Relaxed structures: AmCl3

One point defect at a time was put into AmCl3: Cl vacancy; Am vacancy. The perfect cell has 24 atoms. In each cell the atoms and the lattice relaxed.

A neutral Cl vacancy in AmCl3 (P63/m), 24-atom cell, spin-polarized, relaxed in PBEsol:
23
Lattice="7.1892 0.0397 4.162 -3.5665 6.4663 4.1732 -3.6268 -6.4915 4.1582" pbc="T T T"
Cl 0.757 -2.576 3.102
Cl -2.309 0.593 3.119
Cl 1.718 1.996 3.081
Am -0.083 -4.503 5.082
Cl 5.534 -1.9 5.132
Am -3.526 2.136 5.199
Cl -0.709 2.544 5.221
Cl -1.144 5.872 5.166
Cl -1.541 -2.024 5.296
Am 3.465 2.041 5.332
Cl 2.608 -3.727 5.441
Cl 2.389 -0.554 5.355
Cl -5.503 1.931 7.214
Cl 0.992 -5.898 7.306
Am -3.622 -2.181 7.258
Am 3.849 -1.999 7.3
Cl -2.411 0.5 7.265
Cl 4.381 3.92 7.274
Am -0.022 4.356 7.31
Cl 1.619 1.978 7.421
Cl 2.614 -3.724 9.116
Cl -1.655 -2.017 9.337
Cl 2.541 -0.513 9.299

A neutral Am vacancy in AmCl3 (P63/m), 24-atom cell, spin-polarized, relaxed in PBEsol:
{"group": "R3", "cell": {"a": 12.747, "c": 12.004}, "sites": [["Am", "3a", 0, 0, 0.2588], ["Am", "3a", 0, 0, 0.904], ["Am", "9b", 0.0009, 0.3383, 0.0843], ["Cl", "9b", 0.069, 0.5113, 0.9139], ["Cl", "9b", 0.0692, 0.5093, 0.5817], ["Cl", "9b", 0.0721, 0.4997, 0.2555], ["Cl", "9b", 0.1717, 0.0972, 0.0816], ["Cl", "9b", 0.1794, 0.1, 0.406], ["Cl", "9b", 0.1831, 0.107, 0.7616]]}
